Relaxed structures: Pb6SeTe5

In Pb6SeTe5, one Te atom in 10 (site 1 of 3) was replaced by S or Sb. All runs used one cell of 24 atoms, in which the atoms and the lattice relaxed.

S substituting for Te (site 1 of 3) in Pb6SeTe5 (P2/m), 1 in 10, relaxed in PBEsol (Quantum ESPRESSO):
24
Lattice="-7.7683 -4.4898 0.0039 7.7732 -4.4983 -0.0059 -0.0093 4.4966 10.9851" pbc="T T T"
Se -0.005 -8.964 0.003
Te -3.91 -6.686 0.022
Te 3.86 -6.715 0.014
Se -0.047 -4.438 0.126
Pb 5.291 -4.481 1.726
Pb -2.533 -4.476 1.808
Pb 1.224 -2.254 1.759
Pb 1.328 -6.98 1.866
Te 2.574 -4.475 3.594
S -5.233 -4.415 3.621
Te -1.317 -6.704 3.679
Te -1.331 -2.198 3.687
Pb 0.204 0.015 5.329
Pb -3.992 -2.423 5.367
Pb 0.006 -4.476 5.481
Pb 3.863 -2.257 5.452
Te -6.51 -2.214 7.337
Te 1.263 -2.194 7.336
Te -2.597 0.011 7.274
Te 5.143 0.029 7.432
Pb -5.17 0.016 9.114
Pb 2.512 0.017 9.217
Pb -1.255 2.136 9.244
Pb -1.231 -2.281 9.268

S substituting for Te (site 1 of 3) in Pb6SeTe5 (P2/m), 1 in 10, relaxed in r2SCAN (VASP):
24
Lattice="-7.876 -4.551 0.0086 7.9064 -4.6037 -0.031 -0.0431 4.6048 11.1527" pbc="T T T"
Se -0.007 -9.097 0.027
Te -3.958 -6.794 0.023
Te 3.929 -6.843 0.01
Se -0.057 -4.466 0.095
Pb 5.399 -4.58 1.72
Pb 1.223 -2.364 1.731
Pb -2.483 -4.55 1.771
Pb 1.38 -7.144 1.899
Te -1.336 -6.806 3.728
Te 2.598 -4.528 3.652
S -5.361 -4.398 3.73
Te -1.358 -2.224 3.737
Pb -4.077 -2.46 5.411
Pb 0.207 0.027 5.399
Pb 0.033 -4.552 5.529
Pb 3.948 -2.361 5.544
Te 1.266 -2.217 7.445
Te -2.675 0.067 7.437
Te -6.626 -2.211 7.461
Te 5.197 0.06 7.517
Pb -5.249 0.045 9.25
Pb 2.592 0.022 9.303
Pb -1.255 -2.373 9.39
Pb -1.308 2.196 9.364

Sb substituting for Te (site 1 of 3) in Pb6SeTe5 (P2/m), 1 in 10, relaxed in PBEsol (Quantum ESPRESSO):
24
Lattice="-7.7504 -4.4857 0.0118 7.7504 -4.4857 -0.0118 -0.0167 4.4857 11.0845" pbc="T T T"
Te -3.874 -2.243 0.005
Te 3.876 -2.243 -0.006
Se -0.004 0 0.004
Pb 1.245 -6.785 1.788
Pb 5.251 -4.486 1.766
Pb 1.245 -2.186 1.788
Pb -2.581 -4.486 1.857
Sb -5.17 -4.486 3.628
Te 2.577 -4.486 3.615
Te -1.298 -2.242 3.702
Te 6.452 -2.244 3.69
Pb -3.912 -2.298 5.502
Pb 3.838 -2.188 5.49
Pb 0.062 0 5.478
Pb -0.017 -4.486 5.56
Te 1.28 -2.238 7.39
Te 1.28 2.238 7.39
Te -2.593 0 7.467
Te 5.152 0 7.46
Pb -1.234 -2.205 9.344
Pb -5.218 0 9.262
Pb 2.46 0 9.327
Pb -1.234 2.205 9.344
Se -0.018 0 11.069

Sb substituting for Te (site 1 of 3) in Pb6SeTe5 (P2/m), 1 in 10, relaxed in r2SCAN (VASP):
24
Lattice="-7.8644 -4.5456 0.0141 7.8644 -4.5456 -0.0141 -0.02 4.5456 11.2285" pbc="T T T"
Se -0.001 0 0.007
Pb 1.277 -6.886 1.827
Pb 5.322 -4.546 1.789
Pb 1.277 -2.205 1.827
Pb -2.664 -4.546 1.913
Te -1.314 -6.819 3.735
Sb -5.255 -4.546 3.688
Te 2.62 -4.546 3.652
Te -1.314 -2.273 3.735
Pb -0.03 -4.546 5.642
Pb -3.967 -2.328 5.582
Pb 3.898 -2.218 5.568
Pb 0.051 0 5.554
Te 1.298 -2.269 7.476
Te 5.239 0 7.525
Te 1.298 2.269 7.476
Te -2.632 0 7.572
Pb -5.297 0 9.383
Pb -1.248 -2.231 9.477
Pb 2.472 0 9.462
Pb -1.248 2.231 9.477
Te -3.948 -2.272 11.224
Te 3.916 -2.274 11.21
Se -0.01 0 11.17
